Crystal record: Ba2Pt5Pd5 (Cmmm)

The starting structure is that of BaPt5 (P6/mmm), with half of the Pt replaced by Pd in one ordered arrangement.

The geometry is from PBEsol (Quantum ESPRESSO, 45 Ry cutoff) under symmetry constraints. Values from the machine-learned potential PET-OMat-S follow a separate relaxation.

Computing times, on virtual CPUs of a shared server
Method | k-points | One run
PBEsol (Quantum ESPRESSO) | 7×7×4 | 2.9 min on 16 CPUs
PET-OMat-S | n/a | under 1 s on 1 CPU
One run is the wall time to compute the 12-atom cell from scratch, at fixed geometry with those k-points, plus any analysis of its bands, orbitals and charges, which differs between methods.

The density of states is a broadened average over interpolated bands, and can be 20% or more from the value at the Fermi level itself. The k-mesh alone can make changes of about 3% in the density of states, so its trend here is hardly resolved.

data_Ba2Pt5Pd5
_symmetry_space_group_name_H-M 'Cmmm'
_symmetry_Int_Tables_number 65
_cell_length_a 5.423
_cell_length_b 9.455
_cell_length_c 8.749
_cell_angle_alpha 90
_cell_angle_beta 90
_cell_angle_gamma 90
loop_
_atom_site_label
_atom_site_fract_x
_atom_site_fract_y
_atom_site_fract_z
Pd1 0 0.3321 0.2499
Pd2 0 0.5 0
Ba1 0 0 0.25
Pt1 0 0.5 0.5
Pt2 0.25 0.25 0.5
Pt3 0.25 0.25 0

Property | Method and value
Formation energy (eV/atom) | PBEsol gives −0.424, PET-OMat-S gives −0.453
Volume per atom (Å³) | PBEsol gives 18.69, PET-OMat-S gives 19.71
Bulk modulus (GPa) | PET-OMat-S gives 123
Density of states within 0.4 eV of E_F (states/eV per atom) | PBEsol gives 0.74

It has no band gap in PBEsol, and the states at the Fermi level are mainly Pt d and Pd d.

At 0 K, PET-OMat-S finds no imaginary vibration in a supercell of 48 atoms.